Computed properties of Sc2Al3N5 (Imm2)

The starting structure is that of AlN (F-43m), with 2/5 of the Al replaced by Sc in one ordered arrangement.

We optimised the atoms and lattice with plane-wave r2SCAN in our DFT code, keeping the symmetry. We then ran the hybrid HSE06 (our DFT code) on the result. For comparison we relaxed it with PBEsol (our DFT code).

Computing times, on virtual CPUs of a shared AMD EPYC server
Method | k-points | One run
r2SCAN (our DFT code) | 8×8×8 | 1.7 min on 1 CPU
PBEsol (our DFT code) | 8×8×8 | 60 s on 1 CPU
MS-B86bl (VASP) | 8×8×8 | not given
r2SCAN+rVV10 (our DFT code) | 8×8×8 | 64 s on 1 CPU
HSE06 (our DFT code) | 4×4×4 | 52 s on 1 CPU
DD-r2SCANH (our DFT code) | 4×4×4 | 96 s on 1 CPU
One run is the wall time to compute the 10-atom cell from scratch, at fixed geometry with those k-points, plus any analysis of its bands, orbitals and charges, which differs between methods. One run of DD-r2SCANH (our DFT code) leaves out the run for its permittivity.

data_Sc2Al3N5
_symmetry_space_group_name_H-M 'Imm2'
_symmetry_Int_Tables_number 44
_cell_length_a 3.222
_cell_length_b 16.714
_cell_length_c 4.414
_cell_angle_alpha 90
_cell_angle_beta 90
_cell_angle_gamma 90
loop_
_atom_site_label
_atom_site_fract_x
_atom_site_fract_y
_atom_site_fract_z
N1 0.5 0 0.2352
N2 0 0.0898 0.7327
N3 0 0.3088 0.7859
Al1 0 0 0.9927
Al2 0 0.4084 0.9973
Sc1 0 0.1946 0.9952

Property | Method and value
Band gap (eV) | r2SCAN gives 3.12, HSE06 gives 3.89, PBEsol gives 2.69
Formation energy (eV/atom) | r2SCAN gives −1.634, PBEsol gives −1.486
Volume per atom (Å³) | r2SCAN gives 11.88, PBEsol gives 11.84
Mean static permittivity | PBEsol gives 10.9
Bulk modulus (GPa) | PBEsol gives 168
Mean electronic permittivity | PBEsol gives 5.78

In r2SCAN the gap is nearly direct; the valence edge is mainly N p; the conduction edge is mainly Sc d.

A sample of this composition has been made, with a cell that fits P63mc (Wolff et al., 2022).

At 0 K, PBEsol finds it unstable, with imaginary vibration at the zone centre (down to 28i cm⁻¹), though PBEsol in the program Quantum ESPRESSO finds no imaginary vibration at the zone centre.